Relaxed structures: Ti3Ni

In Ti3Ni, one Ti atom in 24 was replaced by Mo or Hf. All runs used one cell of 32 atoms, in which the atoms and the lattice relaxed.

Mo substituting for Ti in Ti3Ni (Pm-3n), 1 in 24, relaxed in r2SCAN:
{"group": "I-4m2", "cell": {"a": 9.823, "c": 9.829}, "sites": [["Mo", "2a", 0, 0, 0], ["Ni", "8i", 0, 0.2476, 0.3735], ["Ni", "8i", 0, 0.2513, 0.8767], ["Ti", "2b", 0, 0, 0.5], ["Ti", "2c", 0, 0.5, 0.25], ["Ti", "2d", 0, 0.5, 0.75], ["Ti", "4e", 0, 0, 0.2439], ["Ti", "4f", 0, 0.5, 0.0014], ["Ti", "16j", 0.1239, 0.2498, 0.6253], ["Ti", "16j", 0.1258, 0.2495, 0.124]]}

Mo substituting for Ti in Ti3Ni (Pm-3n), 1 in 24, relaxed in PBEsol:
{"group": "I-4m2", "cell": {"a": 9.735, "c": 9.753}, "sites": [["Mo", "2a", 0, 0, 0], ["Ni", "8i", 0, 0.2485, 0.3743], ["Ni", "8i", 0, 0.251, 0.8756], ["Ti", "2b", 0, 0, 0.5], ["Ti", "2c", 0, 0.5, 0.25], ["Ti", "2d", 0, 0.5, 0.75], ["Ti", "4e", 0, 0, 0.2459], ["Ti", "4f", 0, 0.5, 0.0008], ["Ti", "16j", 0.1244, 0.2499, 0.6252], ["Ti", "16j", 0.1252, 0.2489, 0.124]]}

Hf substituting for Ti in Ti3Ni (Pm-3n), 1 in 24, relaxed in r2SCAN:
{"group": "I-4m2", "cell": {"a": 9.852, "c": 9.908}, "sites": [["Hf", "2a", 0, 0, 0], ["Ni", "8i", 0, 0.2517, 0.8738], ["Ni", "8i", 0, 0.2519, 0.3763], ["Ti", "2b", 0, 0, 0.5], ["Ti", "2c", 0, 0.5, 0.25], ["Ti", "2d", 0, 0.5, 0.75], ["Ti", "4e", 0, 0, 0.2608], ["Ti", "4f", 0, 0.5, 0.5011], ["Ti", "16j", 0.1253, 0.2527, 0.1268], ["Ti", "16j", 0.1256, 0.252, 0.6247]]}

Hf substituting for Ti in Ti3Ni (Pm-3n), 1 in 24, relaxed in PBEsol:
{"group": "I-4m2", "cell": {"a": 9.766, "c": 9.825}, "sites": [["Hf", "2a", 0, 0, 0], ["Ni", "8i", 0, 0.2513, 0.376], ["Ni", "8i", 0, 0.2519, 0.874], ["Ti", "2b", 0, 0, 0.5], ["Ti", "2c", 0, 0.5, 0.25], ["Ti", "2d", 0, 0.5, 0.75], ["Ti", "4e", 0, 0, 0.2605], ["Ti", "4f", 0, 0.5, 0.5006], ["Ti", "16j", 0.1253, 0.2518, 0.6246], ["Ti", "16j", 0.1256, 0.2524, 0.1268]]}
